Relaxed structures: TaHg3

The amount of Pb in TaHg3 was varied, by putting it in place of one Hg atom in cells of 32, 16 and 8 atoms. In each cell the atoms and the lattice relaxed.

TaHg3 (Pm-3m), relaxed in r2SCAN (VASP):
{"group": "Pm-3m", "cell": {"a": 4.305}, "sites": [["Hg", "3c", 0, 0.5, 0.5], ["Ta", "1a", 0, 0, 0]]}

TaHg3 (Pm-3m), relaxed in PBEsol (VASP):
{"group": "Pm-3m", "cell": {"a": 4.268}, "sites": [["Hg", "3c", 0, 0.5, 0.5], ["Ta", "1a", 0, 0, 0]]}

Pb substituting for Hg in TaHg3 (Pm-3m), 4.17% Pb, relaxed in r2SCAN (VASP):
{"group": "P4/mmm", "cell": {"a": 8.607, "c": 8.682}, "sites": [["Hg", "1b", 0, 0, 0.5], ["Hg", "1c", 0.5, 0.5, 0], ["Hg", "1d", 0.5, 0.5, 0.5], ["Hg", "2e", 0, 0.5, 0.5], ["Hg", "2f", 0, 0.5, 0], ["Hg", "8s", 0, 0.2541, 0.258], ["Hg", "8t", 0.2514, 0.5, 0.2477], ["Pb", "1a", 0, 0, 0], ["Ta", "4j", 0.2457, 0.2457, 0], ["Ta", "4k", 0.2519, 0.2519, 0.5]]}

Pb substituting for Hg in TaHg3 (Pm-3m), 4.17% Pb, relaxed in PBEsol (VASP):
{"group": "P4/mmm", "cell": {"a": 8.534, "c": 8.598}, "sites": [["Hg", "1b", 0, 0, 0.5], ["Hg", "1c", 0.5, 0.5, 0], ["Hg", "1d", 0.5, 0.5, 0.5], ["Hg", "2e", 0, 0.5, 0.5], ["Hg", "2f", 0, 0.5, 0], ["Hg", "8s", 0, 0.2541, 0.2575], ["Hg", "8t", 0.2513, 0.5, 0.248], ["Pb", "1a", 0, 0, 0], ["Ta", "4j", 0.2463, 0.2463, 0], ["Ta", "4k", 0.2519, 0.2519, 0.5]]}

Pb substituting for Hg in TaHg3 (Pm-3m), 8.33% Pb, relaxed in r2SCAN (VASP):
{"group": "I4/mmm", "cell": {"a": 8.599, "c": 8.77}, "sites": [["Hg", "2a", 0, 0, 0], ["Hg", "4c", 0, 0.5, 0], ["Hg", "16n", 0, 0.2527, 0.2396], ["Pb", "2b", 0, 0, 0.5], ["Ta", "8h", 0.2439, 0.2439, 0.5]]}

Pb substituting for Hg in TaHg3 (Pm-3m), 8.33% Pb, relaxed in PBEsol (VASP):
{"group": "I4/mmm", "cell": {"a": 8.527, "c": 8.683}, "sites": [["Hg", "2a", 0, 0, 0], ["Hg", "4c", 0, 0.5, 0], ["Hg", "16n", 0, 0.2526, 0.2403], ["Pb", "2b", 0, 0, 0.5], ["Ta", "8h", 0.2442, 0.2442, 0.5]]}

Pb substituting for Hg in TaHg3 (Pm-3m), 16.7% Pb, relaxed in r2SCAN (VASP):
{"group": "I4/mmm", "cell": {"a": 6.056, "c": 9.034}, "sites": [["Hg", "2a", 0, 0, 0], ["Hg", "8f", 0.25, 0.25, 0.25], ["Pb", "2b", 0, 0, 0.5], ["Ta", "4c", 0, 0.5, 0]]}

Pb substituting for Hg in TaHg3 (Pm-3m), 16.7% Pb, relaxed in PBEsol (VASP):
{"group": "I4/mmm", "cell": {"a": 6.012, "c": 8.919}, "sites": [["Hg", "2a", 0, 0, 0], ["Hg", "8f", 0.25, 0.25, 0.25], ["Pb", "2b", 0, 0, 0.5], ["Ta", "4c", 0, 0.5, 0]]}
